Lu2Ni8ZnAu (P-4m2)

Lu2Ni8ZnAu was derived from ScNi4Cu (F-43m) by replacing Cu by Zn, then making a 1 + 1 superlattice of Zn and Au (001) planes, then replacing Sc by Lu.

VASP relaxed the cell in r2SCAN, with PBE PAW potentials (Ni, Zn, Lu, Au), a 500 eV cutoff, Gaussian smearing of 0.1 eV. A copy was also relaxed with PBEsol (VASP) and the machine-learned potential PET-OMat-S.

Computing times, on virtual CPUs of a shared AMD EPYC server
Method | k-points | One run
r2SCAN (VASP) | 7×7×5 | not given
r2SCAN (GPAW) | 7×7×5 | 8.2 min on 8 CPUs
PBEsol (VASP) | 7×7×5 | not given
PET-OMat-S | n/a | under 1 s on 1 CPU
One run is the wall time to compute the 12-atom cell from scratch, at fixed geometry with those k-points, plus any analysis of its bands, orbitals and charges, which differs between methods.

The properties listed below are for a state with no moment on Ni. The density of states is a broadened average over interpolated bands, and can be 20% or more from the value at the Fermi level itself.

data_Lu2Ni8ZnAu
_symmetry_space_group_name_H-M 'P-4m2'
_symmetry_Int_Tables_number 115
_cell_length_a 4.82
_cell_length_b 4.82
_cell_length_c 6.823
_cell_angle_alpha 90
_cell_angle_beta 90
_cell_angle_gamma 90
loop_
_atom_site_label
_atom_site_fract_x
_atom_site_fract_y
_atom_site_fract_z
Lu1 0 0.5 0.2475
Ni1 0.5 0.251 0.1301
Ni2 0.2546 0 0.3778
Au1 0 0 0
Zn1 0.5 0.5 0.5

Property | r2SCAN | PBEsol | PET-OMat-S
Formation energy (eV/atom) | −0.387 | −0.414 | −0.418
Volume per atom (Å³) | 13.21 | 13.01 | 13.51
Bulk modulus (GPa) | n/a | n/a | 148
Density of states within 0.4 eV of E_F (states/eV per atom) | 0.85 | 0.94 | n/a

It has no band gap in r2SCAN, and the states at the Fermi level are mainly Ni d.

At 0 K, PET-OMat-S finds no imaginary vibration in a supercell of 48 atoms.